CaFe4B4 (P42/n)

The starting structure is that of EuIr4B4 (P42/n), with Ir replaced by Fe, and Eu replaced by Ca.

VASP relaxed the atoms and the lattice in PBE, with PBE PAW potentials (B, Ca_pv, Fe_pv), a 520 eV cutoff, Gaussian smearing of 0.1 eV and 4×4×7 k-points along the computed cell's own vectors. The spins are collinear and spin–orbit coupling is left out, so no moment has an orbital part. An atom's moment is the part within a sphere round it, so the atoms' moments needn't add up to the cell's. In a test, such moments on V to Ni lay typically 0.2 to 0.4 μB from measured ordered moments. In a test, a search of spin orders like the one below ended with antiparallel spins for three in four known antiferromagnets, and with parallel ones for seven in eight ferromagnets.

Computing times, on virtual CPUs of a shared server
Method | k-points | Work | Runs | Total CPU time
PBE (VASP) | 4×4×7 | 1 cell of 18 atoms, relaxed | 4 | 81 min
A total includes any relaxation, mostly from another method's geometry, and further runs for band edges, spin states, other properties or references, whose cells and meshes can differ.

The PBE formation energy is against the pure elements, each relaxed by the same method, and has no fitted corrections. In a test on known compounds, such values lay typically 0.05 eV per atom from measured enthalpies, and over 0.18 in one case of ten. It doesn't show whether the crystal is stable against other compounds.

Property | Method and value
Net spin moment of the 18-atom cell | PBE gives 4.38 μB
Formation energy | PBE gives −0.366 eV/atom
Volume | PBE gives 10.30 Å³ per atom

In PBE the state given has parallel spins, and no gap or one of under 0.1 eV. Its spins started with sizes of 3 μB on Fe. The crystal was first relaxed from a start with parallel spins, and two other patterns of signs were then tried at that geometry. The first state is the one given. The nearest other had no atom with a moment of 0.1 μB or more, with a net moment of 0.00 μB for this cell, and lay 38 meV per atom of Fe above it. An order that wasn't tried may lie lower. The relaxation kept the symmetry of the atoms and their starting spins. Any distortions of under 0.02 Å were then averaged out.

The crystal is tetragonal (P42/n). Its 18-atom cell in fractional coordinates:
a, b, c = 6.949, 6.949, 3.841 Å; α, β, γ = 90°, 90°, 90°
B 0.3306 0.1924 0.8884
B 0.8306 0.6924 0.6116
B 0.6924 0.1694 0.3884
B 0.3076 0.8306 0.3884
B 0.6694 0.8076 0.8884
B 0.1694 0.3076 0.6116
B 0.8076 0.3306 0.1116
B 0.1924 0.6694 0.1116
Ca 0 0 0
Ca 0.5 0.5 0.5
Fe 0.6299 0.8814 0.3826
Fe 0.3701 0.1186 0.3826
Fe 0.3814 0.8701 0.8826
Fe 0.8814 0.3701 0.6174
Fe 0.8701 0.6186 0.1174
Fe 0.1299 0.3814 0.1174
Fe 0.1186 0.6299 0.6174
Fe 0.6186 0.1299 0.8826

Spin moments in μB, in the same order of atoms:
PBE: −0.04 −0.04 −0.04 −0.04 −0.04 −0.04 −0.04 −0.04 −0.02 −0.02 0.61 0.61 0.61 0.61 0.61 0.61 0.61 0.61